Relaxed structures: AgCuAl2S4

In AgCuAl2S4, a fraction x of the Al atoms was replaced by Sc. Every composition used one cell of 8 atoms with 2 of these sites, and the atoms and the lattice relaxed.

AgCuAl2S4 (I-42m), relaxed in AM05+U (VASP):
{"group": "I-42m", "cell": {"a": 5.297, "c": 11.081}, "sites": [["Ag", "2a", 0, 0, 0], ["Al", "4d", 0, 0.5, 0.25], ["Cu", "2b", 0, 0, 0.5], ["S", "8i", 0.2339, 0.2339, 0.6328]]}

AgCuAl2S4 (I-42m), relaxed in r2SCAN+D3(BJ) (our DFT code):
{"group": "I-42m", "cell": {"a": 5.282, "c": 11.122}, "sites": [["Ag", "2a", 0, 0, 0], ["Al", "4d", 0, 0.5, 0.25], ["Cu", "2b", 0, 0, 0.5], ["S", "8i", 0.2329, 0.2329, 0.6346]]}

AgCuScAlS4 (I-4), relaxed in PBEsol (our DFT code):
{"group": "I-4", "cell": {"a": 5.572, "c": 10.498}, "sites": [["Ag", "2a", 0, 0, 0], ["Al", "2c", 0, 0.5, 0.25], ["Cu", "2b", 0, 0, 0.5], ["S", "8g", 0.2186, 0.7523, 0.373], ["Sc", "2d", 0, 0.5, 0.75]]}

AgCuScAlS4 (I-4), relaxed in AM05+U (VASP):
{"group": "I-4", "cell": {"a": 5.566, "c": 10.623}, "sites": [["Ag", "2a", 0, 0, 0], ["Al", "2c", 0, 0.5, 0.25], ["Cu", "2b", 0, 0, 0.5], ["S", "8g", 0.2189, 0.7517, 0.3724], ["Sc", "2d", 0, 0.5, 0.75]]}

AgCuScAlS4 (I-4), relaxed in r2SCAN+D3(BJ) (our DFT code):
{"group": "I-4", "cell": {"a": 5.579, "c": 10.594}, "sites": [["Ag", "2a", 0, 0, 0], ["Al", "2c", 0, 0.5, 0.25], ["Cu", "2b", 0, 0, 0.5], ["S", "8g", 0.2166, 0.7521, 0.3711], ["Sc", "2d", 0, 0.5, 0.75]]}

AgCuSc2S4 (I-42m), relaxed in PBEsol (our DFT code):
{"group": "I-42m", "cell": {"a": 5.711, "c": 10.59}, "sites": [["Ag", "2a", 0, 0, 0], ["Cu", "2b", 0, 0, 0.5], ["S", "8i", 0.2332, 0.2332, 0.6215], ["Sc", "4d", 0, 0.5, 0.25]]}

AgCuSc2S4 (I-42m), relaxed in r2SCAN+D3(BJ) (our DFT code):
{"group": "I-42m", "cell": {"a": 5.745, "c": 10.65}, "sites": [["Ag", "2a", 0, 0, 0], ["Cu", "2b", 0, 0, 0.5], ["S", "8i", 0.2322, 0.2322, 0.6229], ["Sc", "4d", 0, 0.5, 0.25]]}
